Orthorhombic MnFeCoNi from first principles

MnFeCoNi was modelled from MnFeCo2 (Immm; itself made from Fe by substitution) by making a 1 + 1 superlattice of Co and Ni (001) planes (on the ordered crystal's own axes).

We optimised the atoms and lattice with plane-wave PBE in VASP, keeping the symmetry. We then ran r2SCAN (VASP) on the result. For comparison we relaxed it with the machine-learned potential PET-OMat-S.

Computing times, on virtual CPUs of a shared server
Method | k-points | One run
PBE (VASP) | 14×10×5 | 3.1 min on 8 CPUs
r2SCAN (VASP) | 14×10×5 | 8.3 min on 12 CPUs
PET-OMat-S | n/a | under 1 s on 1 CPU
One run is the wall time to compute the 8-atom cell from scratch, at fixed geometry with those k-points, plus any analysis of its bands, orbitals and charges, which differs between methods.

The formation energy's elemental references include antiferromagnetic fcc Mn. Bulk MnFeCoNi (1 + 1 superlattice) was computed with parallel spins. At its relaxed geometry under PBE, one antiparallel start ends about 70 meV per magnetic atom higher, and no other order was tried.

The crystal is orthorhombic (Pmmn). Its primitive cell in POSCAR format:
MnFeCoNi
1.0
0 -2.8934 0
-4.0296 0 0
0 0 -7.9423
Mn Fe Ni Co
2 2 2 2
Direct
0 0.5 0.9974
0.5 0 0.5026
0.5 0 0.0023
0 0.5 0.4977
0.5 0.5 0.7453
0 0 0.7547
0 0 0.2469
0.5 0.5 0.2531

Property | Method and value
Formation energy (eV/atom) | PBE gives 0.061, PET-OMat-S gives 0.044
Spin moment per atom (μB) | PBE gives 1.91, r2SCAN gives 2.19
Volume per atom (Å³) | PBE gives 11.58, PET-OMat-S gives 11.47
Bulk modulus (GPa) | PET-OMat-S gives 153

It has no band gap in PBE, and the states at the Fermi level are mainly Mn d, Ni d and Fe d. The force field MEAM has no result, as it relaxes the crystal to another structure.

A sample of this composition has been made, with a cell that fits Fm-3m (quoted by Kitagawa, 2022).

At 0 K, PET-OMat-S finds a vibration that is very soft or unstable. In PBE it is unstable against its elements.